Computed properties of MgZr2Si (P4/mmm)

MgZr2Si was derived from MgZr2Ga (P4/mmm) by replacing Ga by Si.

r2SCAN: meta-GGA DFT (our DFT code), gave the structure
HSE06: hybrid DFT (our DFT code), relaxed for itself

Computing times, on virtual CPUs of a shared AMD EPYC server
Method | k-points | One run
r2SCAN (our DFT code) | 9×9×10 | 39 s on 1 CPU
MS2 (VASP) | 9×9×10 | not given
HSE06 (our DFT code) | 7×7×8 | 56 s on 2 CPUs
One run is the wall time to compute the 4-atom cell from scratch, at fixed geometry with those k-points, plus any analysis of its bands, orbitals and charges, which differs between methods.

The plasma energy is the unscreened one, from the bands' slopes on the Fermi surface, which was sampled on a fine grid of its own, and not on the k-mesh. It is not the plasmon's energy, which is shifted by transitions between bands. Among metals that have been measured, Drude fits to optical data mostly come within 10% of such values for simple and noble metals. They are up to about 40% lower for transition metals and their compounds, and lower still for strongly correlated ones. The mean over directions is a root mean square. The product ρλ of resistivity and mean free path follows from the Fermi surface alone, which was sampled on a fine grid of its own, and not on the k-mesh. It assumes one mean free path λ for all electrons, and gives neither ρ nor λ by itself. The smaller it is, the less resistivity a thin film's or wire's surfaces add. As a guide to real films it is rough: among metals that have been measured, fits to resistivity against thickness match it for some, and are larger for most, at times tenfold. The mean over directions is a harmonic one. HSE06 tends to make a metal's bands too wide and its moments too large, so a GGA is often nearer to measurement.

data_MgZr2Si
_symmetry_space_group_name_H-M 'P4/mmm'
_symmetry_Int_Tables_number 123
_cell_length_a 4.299
_cell_length_b 4.299
_cell_length_c 4.167
_cell_angle_alpha 90
_cell_angle_beta 90
_cell_angle_gamma 90
loop_
_atom_site_label
_atom_site_fract_x
_atom_site_fract_y
_atom_site_fract_z
Mg1 0 0 0
Si1 0.5 0.5 0
Zr1 0 0.5 0.5

Property | r2SCAN | HSE06
Formation energy (eV/atom) | −0.295 | −0.288
Volume per atom (Å³) | 19.25 | 19.14
Drude plasma energy (mean over directions), in eV | 4.85 | n/a
Resistivity times mean free path, ρλ (mean over directions), in 10⁻¹⁶ Ω m² | 10.1 | n/a

It has no band gap in r2SCAN, and the states at the Fermi level are mainly Zr d. It has none in HSE06 either.

At 0 K, PBEsol in our DFT code finds an imaginary vibration in a supercell of 864 atoms, which may only come from too few k-points, though SG4 in the program VASP finds no imaginary vibration at the zone centre.